Computed properties of LaRhTe (F-43m)

This crystal was built from ScRhTe (F-43m) by replacing Sc by La.

r2SCAN: meta-GGA DFT (our DFT code), gave the structure
HSE06: hybrid DFT (our DFT code), at the r2SCAN geometry
PBEsol: plane-wave DFT (our DFT code), relaxed for itself
HSEsol+SOC: hybrid DFT (our DFT code), at the r2SCAN geometry

Computing times, on virtual CPUs of a shared AMD EPYC server
Method | k-points | One run
r2SCAN (our DFT code) | 9×9×9 | 22 s on 1 CPU
PBEsol (our DFT code) | 9×9×9 | 17 s on 1 CPU
OFR2 (VASP) | 9×9×9 | not given
r2SCAN+SOC (our DFT code) | 9×9×9 | 32 s on 1 CPU
HSE06 (our DFT code) | 5×5×5 | 27 s on 1 CPU
HSEsol+SOC (our DFT code) | 5×5×5 | 1.9 min on 2 CPUs
RPA@r2SCAN (VASP) | n/a | not given
PBEsol+DMFT (w2dynamics) | 16×16×16 | not given
One run is the wall time to compute the 3-atom cell from scratch, at fixed geometry with those k-points, plus any analysis of its bands, orbitals and charges, which differs between methods. The RPA's time for a cell covers about twenty starts of its program, on the primitive cell and several k-meshes, which count as one run. DMFT's k-points and times are for primitive cells, which can have fewer atoms, and one run covers its bands and all the iterations of its loop.

HSEsol is HSE06's screened hybrid on PBEsol in place of PBE.

The crystal is cubic (F-43m). Its primitive cell in POSCAR format:
LaRhTe
1.0
0 3.3704 3.3704
3.3704 0 3.3704
3.3704 3.3704 0
La Rh Te
1 1 1
Direct
0 0 0
0.75 0.75 0.75
0.5 0.5 0.5

At 0 K, r2SCAN finds no imaginary vibration at the zone centre. The RPA's numerical error is about 5 meV per atom in a crystal with a clear gap and 15 in one without, or at times three times that, so it doesn't resolve smaller differences. In RPA@r2SCAN (VASP), at the r2SCAN geometry, this crystal's formation energy from the elements is −1.164 eV/atom.

Band gap (eV): r2SCAN gives 0.92, HSE06 gives 1.25, PBEsol gives 0.76, HSEsol+SOC gives 1.15
Formation energy (eV/atom): r2SCAN gives −1.272, PBEsol gives −1.121
Volume per atom (Å³): r2SCAN gives 25.52, PBEsol gives 24.64
Bulk modulus (GPa): PBEsol gives 98
Harmonic-mean electron mass (m_e): r2SCAN gives 0.374, PBEsol gives 0.327
Harmonic-mean hole mass (m_e): r2SCAN gives 0.22, PBEsol gives 0.21
Shear modulus (GPa): PBEsol gives 36
Debye temperature from elasticity (K): PBEsol gives 238
Highest TO phonon at Γ (cm⁻¹): r2SCAN gives 152, PBEsol gives 157

In r2SCAN the gap is indirect; the valence edge is mainly La d and Rh d. Dynamical mean-field theory (PBEsol+DMFT in w2dynamics; U = 4.5 eV and J = 0.67 eV on Rh d; a static U of 2 eV on Te p; no 4f states) describes the paramagnet at 600 K. Such results depend on U and J, and a gap is typically 0.6 eV off. The paramagnet is an insulator, whose gap is set by a wide band with few states. It has a gap of about 0.6 eV and no large unscreened d moment.